Relaxed structures: Hf3Zr3MnSn2

The amount of As in Hf3Zr3MnSn2 was varied, by putting it in place of one Sn atom in cells of 27 and 18 atoms. In each cell the atoms and the lattice relaxed.

Hf3Zr3MnSn2 (P-62m), relaxed in PBEsol:
{"group": "P-62m", "cell": {"a": 7.837, "c": 3.475}, "sites": [["Hf", "3f", 0, 0.7602, 0], ["Mn", "1b", 0, 0, 0.5], ["Sn", "2c", "1/3", "2/3", 0], ["Zr", "3g", 0, 0.3895, 0.5]]}

Hf3Zr3MnSn2 (P-62m), relaxed in r2SCAN+rVV10:
{"group": "P-62m", "cell": {"a": 7.883, "c": 3.501}, "sites": [["Hf", "3f", 0, 0.7609, 0], ["Mn", "1b", 0, 0, 0.5], ["Sn", "2c", "1/3", "2/3", 0], ["Zr", "3g", 0, 0.3899, 0.5]]}

Hf3Zr3MnSn2 (P-62m), relaxed in HSE06:
{"group": "P-62m", "cell": {"a": 8.021, "c": 3.416}, "sites": [["Hf", "3f", 0, 0.7612, 0], ["Mn", "1b", 0, 0, 0.5], ["Sn", "2c", "1/3", "2/3", 0], ["Zr", "3g", 0, 0.3868, 0.5]]}

Hf3Zr3MnSn2 (P-62m), relaxed in HSE12s:
{"group": "P-62m", "cell": {"a": 7.991, "c": 3.451}, "sites": [["Hf", "3f", 0, 0.7619, 0], ["Mn", "1b", 0, 0, 0.5], ["Sn", "2c", "1/3", "2/3", 0], ["Zr", "3g", 0, 0.3898, 0.5]]}

As substituting for Sn in Hf3Zr3MnSn2 (P-62m), 16.7% As, relaxed in r2SCAN:
{"group": "P-6", "cell": {"a": 7.788, "c": 10.706}, "sites": [["As", "1e", "2/3", "1/3", 0], ["Hf", "3j", 0.2426, 0.2416, 0], ["Hf", "6l", 0.0004, 0.7635, 0.3302], ["Mn", "1b", 0, 0, 0.5], ["Mn", "2g", 0, 0, 0.1612], ["Sn", "1c", "1/3", "2/3", 0], ["Sn", "2h", "1/3", "2/3", 0.3241], ["Sn", "2i", "2/3", "1/3", 0.3405], ["Zr", "3k", 0.0087, 0.3957, 0.5], ["Zr", "6l", 0.4064, 0.017, 0.1614]]}

As substituting for Sn in Hf3Zr3MnSn2 (P-62m), 16.7% As, relaxed in PBEsol:
{"group": "P-6", "cell": {"a": 7.729, "c": 10.543}, "sites": [["As", "1f", "2/3", "1/3", 0.5], ["Hf", "3k", 0.2448, 0.2433, 0.5], ["Hf", "6l", 0.0004, 0.7619, 0.1695], ["Mn", "1a", 0, 0, 0], ["Mn", "2g", 0, 0, 0.339], ["Sn", "1d", "1/3", "2/3", 0.5], ["Sn", "2h", "1/3", "2/3", 0.1767], ["Sn", "2i", "2/3", "1/3", 0.1587], ["Zr", "3j", 0.0099, 0.396, 0], ["Zr", "6l", 0.4065, 0.0175, 0.3387]]}

As substituting for Sn in Hf3Zr3MnSn2 (P-62m), 16.7% As, relaxed in r2SCAN+rVV10:
{"group": "P-6", "cell": {"a": 7.767, "c": 10.651}, "sites": [["As", "1e", "2/3", "1/3", 0], ["Hf", "3j", 0.2432, 0.2421, 0], ["Hf", "6l", 0.0004, 0.7629, 0.3303], ["Mn", "1b", 0, 0, 0.5], ["Mn", "2g", 0, 0, 0.1613], ["Sn", "1c", "1/3", "2/3", 0], ["Sn", "2h", "1/3", "2/3", 0.3239], ["Sn", "2i", "2/3", "1/3", 0.3407], ["Zr", "3k", 0.0091, 0.3963, 0.5], ["Zr", "6l", 0.4065, 0.017, 0.1615]]}

As substituting for Sn in Hf3Zr3MnSn2 (P-62m), 16.7% As, relaxed in HSE06:
{"group": "P-6", "cell": {"a": 7.833, "c": 10.56}, "sites": [["As", "1e", "2/3", "1/3", 0], ["Hf", "3j", 0, 0.7596, 0], ["Hf", "6l", 0, 0.7632, 0.3312], ["Mn", "1b", 0, 0, 0.5], ["Mn", "2g", 0, 0, 0.1625], ["Sn", "1c", "1/3", "2/3", 0], ["Sn", "2h", "1/3", "2/3", 0.3224], ["Sn", "2i", "2/3", "1/3", 0.3414], ["Zr", "3k", 0.0102, 0.3971, 0.5], ["Zr", "6l", 0.4074, 0.0194, 0.1611]]}

As substituting for Sn in Hf3Zr3MnSn2 (P-62m), 25% As, relaxed in r2SCAN:
{"group": "P-6", "cell": {"a": 7.756, "c": 7.142}, "sites": [["As", "1c", "1/3", "2/3", 0], ["Hf", "3j", 0.0024, 0.76, 0], ["Hf", "3k", 0.2376, 0.236, 0.5], ["Mn", "2g", 0, 0, 0.2464], ["Sn", "1d", "1/3", "2/3", 0.5], ["Sn", "1e", "2/3", "1/3", 0], ["Sn", "1f", "2/3", "1/3", 0.5], ["Zr", "6l", 0.0118, 0.4035, 0.2435]]}

As substituting for Sn in Hf3Zr3MnSn2 (P-62m), 25% As, relaxed in PBEsol:
{"group": "P-6", "cell": {"a": 7.693, "c": 7.043}, "sites": [["As", "1a", 0, 0, 0], ["Hf", "3j", 0.4214, 0.0912, 0], ["Hf", "3k", 0.4298, 0.0947, 0.5], ["Mn", "2i", "2/3", "1/3", 0.2449], ["Sn", "1b", 0, 0, 0.5], ["Sn", "1c", "1/3", "2/3", 0], ["Sn", "1d", "1/3", "2/3", 0.5], ["Zr", "6l", 0.0584, 0.7368, 0.2435]]}

As substituting for Sn in Hf3Zr3MnSn2 (P-62m), 25% As, relaxed in r2SCAN+rVV10:
{"group": "P-6", "cell": {"a": 7.731, "c": 7.113}, "sites": [["As", "1a", 0, 0, 0], ["Hf", "3j", 0.4236, 0.3308, 0], ["Hf", "3k", 0.4302, 0.335, 0.5], ["Mn", "2i", "2/3", "1/3", 0.2463], ["Sn", "1b", 0, 0, 0.5], ["Sn", "1c", "1/3", "2/3", 0], ["Sn", "1d", "1/3", "2/3", 0.5], ["Zr", "6l", 0.0588, 0.3218, 0.2436]]}

As substituting for Sn in Hf3Zr3MnSn2 (P-62m), 25% As, relaxed in HSE06:
{"group": "P-6", "cell": {"a": 7.776, "c": 7.093}, "sites": [["As", "1c", "1/3", "2/3", 0], ["Hf", "3j", 0.0019, 0.7616, 0], ["Hf", "3k", 0.2373, 0.2358, 0.5], ["Mn", "2g", 0, 0, 0.249], ["Sn", "1d", "1/3", "2/3", 0.5], ["Sn", "1e", "2/3", "1/3", 0], ["Sn", "1f", "2/3", "1/3", 0.5], ["Zr", "6l", 0.013, 0.4053, 0.2425]]}

As substituting for Sn in Hf3Zr3MnSn2 (P-62m), 25% As, relaxed in HSE12s:
{"group": "P-6", "cell": {"a": 7.781, "c": 7.103}, "sites": [["As", "1c", "1/3", "2/3", 0], ["Hf", "3j", 0.0021, 0.7618, 0], ["Hf", "3k", 0.2379, 0.2364, 0.5], ["Mn", "2g", 0, 0, 0.2507], ["Sn", "1d", "1/3", "2/3", 0.5], ["Sn", "1e", "2/3", "1/3", 0], ["Sn", "1f", "2/3", "1/3", 0.5], ["Zr", "6l", 0.013, 0.4061, 0.2424]]}
